Relaxed structures: Hf6SnC

Films of Hf6SnC with (11-20) faces were cut to different thicknesses. Each has the bulk's composition, and bare surfaces. Indices refer to the conventional cell of the ordered crystal (R-3). The in-plane lattice was held at the bulk's, and all atoms relaxed.

Hf6SnC (R-3), relaxed in PBEsol (GPAW):
{"group": "R-3", "cell": {"a": 8.479, "c": 7.565}, "sites": [["C", "3b", 0, 0, 0.5], ["Hf", "18f", 0.0767, 0.8265, 0.6593], ["Sn", "3a", 0, 0, 0]]}

The (11-20) surface of Hf6SnC (R-3), 4.2 Å film, relaxed in r2SCAN (VASP):
8
Lattice="5.5469 -0.0153 0 -2.0841 6.7477 0 0 0 16.583" pbc="T T F"
Hf 3.723 0.902 6.649
Hf -1.12 6.258 7.161
Hf 1.694 4.863 7.675
C 2.773 -0.008 8.292
Sn -1.042 3.374 8.292
Hf 1.768 1.869 8.908
Hf 4.583 0.474 9.422
Hf -0.26 5.83 9.934

The (11-20) surface of Hf6SnC (R-3), 4.2 Å film, relaxed in PBEsol (GPAW):
8
Lattice="5.5065 0.0036 0 -2.046 6.7242 0 0 0 16.583" pbc="T T F"
Hf 3.705 0.92 6.655
Hf -1.105 6.234 7.172
Hf 1.706 4.836 7.693
C 2.753 0.002 8.292
Sn -1.023 3.362 8.292
Hf 1.754 1.892 8.89
Hf 4.566 0.493 9.411
Hf -0.244 5.807 9.928

The (11-20) surface of Hf6SnC (R-3), 8.5 Å film, relaxed in r2SCAN (VASP):
16
Lattice="5.5469 -0.0153 0 -2.0841 6.7477 0 0 0 20.8162" pbc="T T F"
Hf 3.729 0.83 6.694
Hf -1.11 6.197 7.225
Hf 1.693 4.863 7.77
Sn 4.506 3.343 8.261
C 2.753 -0.008 8.354
Hf 1.699 1.926 8.806
Hf 4.58 0.48 9.587
Hf -0.271 5.84 10.189
Hf 2.691 4.266 10.628
Hf -0.075 2.878 11.229
Hf 2.805 1.433 12.01
C 1.752 3.367 12.462
Sn -0.001 0.016 12.555
Hf 0.728 5.243 13.046
Hf 3.531 3.909 13.591
Hf 0.776 2.528 14.122

The (11-20) surface of Hf6SnC (R-3), 8.5 Å film, relaxed in PBEsol (GPAW):
16
Lattice="5.5065 0.0036 0 -2.046 6.7242 0 0 0 20.8162" pbc="T T F"
Hf 3.693 0.856 6.715
Hf -1.088 6.182 7.25
Hf 1.701 4.848 7.773
Sn -1.014 3.347 8.273
C 0.692 6.72 8.38
Hf 1.708 1.938 8.831
Hf 4.565 0.498 9.587
Hf -0.245 5.811 10.199
Hf 2.683 4.279 10.618
Hf -0.081 2.867 11.229
Hf 2.776 1.428 11.985
C 1.745 3.37 12.436
Sn 5.497 0.018 12.543
Hf 0.736 5.242 13.043
Hf 3.526 3.908 13.566
Hf 0.791 2.509 14.101

The (11-20) surface of Hf6SnC (R-3), 12.7 Å film, relaxed in r2SCAN (VASP):
24
Lattice="5.5469 -0.0153 0 -2.0841 6.7477 0 0 0 25.0494" pbc="T T F"
Hf 3.756 0.829 6.68
Hf -1.103 6.198 7.158
Hf 1.705 4.863 7.781
C 2.75 0.003 8.327
Sn 4.476 3.353 8.254
Hf 1.622 1.921 8.724
Hf 4.526 0.502 9.61
Hf -0.356 5.886 10.116
Hf 2.707 4.207 10.681
Hf 0.003 2.89 11.177
Hf 2.806 1.443 12.083
Sn 0 0 12.525
C 1.731 3.366 12.525
Hf 0.657 5.29 12.966
Hf 3.46 3.842 13.872
Hf 0.756 2.525 14.368
Hf 3.819 0.846 14.933
Hf -1.063 6.23 15.44
Hf 1.84 4.811 16.326
C 0.713 6.73 16.723
Sn -1.013 3.379 16.796
Hf 1.758 1.869 17.269
Hf 4.565 0.535 17.891
Hf -0.294 5.903 18.37

The (11-20) surface of Hf6SnC (R-3), 12.7 Å film, relaxed in PBEsol (GPAW):
24
Lattice="5.5065 0.0036 0 -2.046 6.7242 0 0 0 25.0494" pbc="T T F"
Hf 3.715 0.862 6.721
Hf -1.093 6.183 7.215
Hf 1.697 4.85 7.787
Sn 4.449 3.361 8.296
C 2.731 0.011 8.369
Hf 1.633 1.934 8.783
Hf 4.52 0.511 9.622
Hf -0.315 5.843 10.15
Hf 2.672 4.236 10.685
Hf -0.018 2.881 11.215
Hf 2.777 1.441 12.051
Sn 0 0 12.525
C 1.73 3.364 12.525
Hf 0.684 5.286 12.999
Hf 3.478 3.846 13.834
Hf 0.788 2.492 14.364
Hf 3.775 0.885 14.9
Hf -1.06 6.217 15.427
Hf 1.828 4.794 16.266
C 0.73 6.717 16.68
Sn -0.989 3.367 16.753
Hf 1.764 1.878 17.262
Hf 4.553 0.544 17.834
Hf -0.255 5.866 18.328
